Relaxed structures: HfTi2VO8

In HfTi2VO8, every V atom was replaced by Ge or Ta. Each began in the structure of HfTi2VO8, and the atoms and the lattice relaxed within its symmetry.

HfTi2GeO8 (Pmmm), relaxed in PBE (VASP):
{"group": "Pmmm", "cell": {"a": 3.026, "b": 6.57, "c": 6.633}, "sites": [["Ge", "1h", 0.5, 0.5, 0.5], ["Hf", "1c", 0, 0, 0.5], ["O", "2o", 0.5, 0.3064, 0], ["O", "2p", 0.5, 0.2097, 0.5], ["O", "2q", 0, 0, 0.1874], ["O", "2r", 0, 0.5, 0.3088], ["Ti", "1b", 0.5, 0, 0], ["Ti", "1e", 0, 0.5, 0]]}

HfTi2TaO8 (Pmmm), held on the lattice of HfTi2VO8, relaxed in PBE (VASP):
{"group": "Pmmm", "cell": {"a": 3.037, "b": 6.588, "c": 6.635}, "sites": [["Hf", "1c", 0, 0, 0.5], ["O", "2o", 0.5, 0.3046, 0], ["O", "2p", 0.5, 0.2032, 0.5], ["O", "2q", 0, 0, 0.1921], ["O", "2r", 0, 0.5, 0.3], ["Ta", "1h", 0.5, 0.5, 0.5], ["Ti", "1b", 0.5, 0, 0], ["Ti", "1e", 0, 0.5, 0]]}
